Relaxed structures: K2CdSiSe4

In K2CdSiSe4, one Cd atom in 4 was replaced by Li, In or Bi. All runs used one cell of 32 atoms, in which the atoms and the lattice relaxed.

Li substituting for Cd in K2CdSiSe4 (I-4), 1 in 4, spin-polarized, relaxed in PBE:
{"group": "I-4", "cell": {"a": 10.561, "c": 17.728}, "sites": [["Cd", "2a", 0, 0, 0], ["Cd", "2c", 0, 0.5, 0.25], ["Cd", "2d", 0, 0.5, 0.75], ["K", "4e", 0, 0, 0.2368], ["K", "4f", 0, 0.5, 0.0262], ["K", "8g", 0.2326, 0.2447, 0.6202], ["Li", "2b", 0, 0, 0.5], ["Se", "8g", 0.0523, 0.7205, 0.1831], ["Se", "8g", 0.0582, 0.226, 0.9391], ["Se", "8g", 0.0759, 0.2091, 0.4444], ["Se", "8g", 0.0782, 0.7262, 0.6997], ["Si", "8g", 0.2442, 0.7519, 0.1236]]}

In substituting for Cd in K2CdSiSe4 (I-4), 1 in 4, relaxed in PBE:
{"group": "I-4", "cell": {"a": 10.669, "c": 17.907}, "sites": [["Cd", "2a", 0, 0, 0], ["Cd", "2c", 0, 0.5, 0.25], ["Cd", "2d", 0, 0.5, 0.75], ["In", "2b", 0, 0, 0.5], ["K", "4e", 0, 0, 0.2372], ["K", "4f", 0, 0.5, 0.5303], ["K", "8g", 0.2324, 0.7398, 0.3755], ["Se", "8g", 0.0489, 0.2142, 0.9291], ["Se", "8g", 0.0615, 0.7219, 0.6857], ["Se", "8g", 0.0735, 0.7242, 0.2011], ["Se", "8g", 0.0881, 0.2372, 0.4508], ["Si", "8g", 0.2411, 0.2466, 0.8733]]}

Bi substituting for Cd in K2CdSiSe4 (I-4), 1 in 4, spin-polarized, relaxed in PBE (doubtful):
{"group": "I-4", "cell": {"a": 10.757, "c": 17.613}, "sites": [["Bi", "2b", 0, 0, 0.5], ["Cd", "2a", 0, 0, 0], ["Cd", "2c", 0, 0.5, 0.25], ["Cd", "2d", 0, 0.5, 0.75], ["K", "4e", 0, 0, 0.2372], ["K", "4f", 0, 0.5, 0.529], ["K", "8g", 0.238, 0.7423, 0.3632], ["Se", "8g", 0.0376, 0.2114, 0.9239], ["Se", "8g", 0.0692, 0.7216, 0.6875], ["Se", "8g", 0.0703, 0.7224, 0.1966], ["Se", "8g", 0.1116, 0.2432, 0.4661], ["Si", "8g", 0.2339, 0.2436, 0.8768]]}
